Crystal record: InGa5NP4As (R3)

This crystal was built from In6NP4As (R3; itself made from InP by substitution) by replacing 83.3% of the In by Ga in an ordered pattern.

Method
r2SCAN: meta-GGA DFT (our DFT code), gave the structure
HSE06: hybrid DFT (our DFT code), relaxed for itself
PBEsol: plane-wave DFT (our DFT code), relaxed for itself

Computing times, on virtual CPUs of a shared AMD EPYC server
Method | k-points | One run
r2SCAN (our DFT code) | 4×4×4 | 64 s on 1 CPU
r2SCAN (VASP) | 4×4×4 | not given
PBEsol (our DFT code) | 4×4×4 | 37 s on 1 CPU
r2SCAN+D3(BJ)-ATM (our DFT code) | 4×4×4 | 38 s on 1 CPU
HSE06 (our DFT code) | 3×3×3 | 1.7 min on 1 CPU
One run is the wall time to compute the 12-atom cell from scratch, at fixed geometry with those k-points, plus any analysis of its bands, orbitals and charges, which differs between methods. Semilocal runs correct the energies, forces and stresses of HSE06 (our DFT code) for a coarse k-mesh, and a single run's time leaves them out.

The formation energy's elemental references include orthorhombic P. The HSE06 k-mesh is coarse, which can put its gap about 0.1 eV off.

Structure
The crystal is trigonal (R3). Its primitive cell in POSCAR format:
InGa5NP4As
1.0
3.2907 1.8999 6.3053
-3.2907 1.8999 6.3053
0 -3.7998 6.3053
N P As Ga In
1 4 1 5 1
Direct
0.6319 0.6319 0.6319
0.4621 0.1081 0.7965
0.1081 0.7965 0.4621
0.2881 0.2881 0.2881
0.7965 0.4621 0.1081
0.961 0.961 0.961
0.8347 0.8347 0.8347
0.3788 0.9612 0.652
0.9612 0.652 0.3788
0.1621 0.1621 0.1621
0.652 0.3788 0.9612
0.5135 0.5135 0.5135

Properties
Band gap (eV): r2SCAN gives 0.58, HSE06 gives 0.99, PBEsol gives 0.19
Formation energy (eV/atom): r2SCAN gives −0.403, HSE06 gives −0.375, PBEsol gives −0.295
Volume per atom (Å³): r2SCAN gives 19.71, HSE06 gives 19.78, PBEsol gives 19.55
Harmonic-mean electron mass (m_e): r2SCAN gives 0.094, HSE06 gives 0.113

In r2SCAN the gap is direct; the valence edge is mainly P p. The tight-binding model GFN1-xTB disagrees on the volume per atom, giving 21.36 Å³.

Stability
At 0 K, the machine-learned potential PET-OMAD-S finds no imaginary vibration at the zone centre.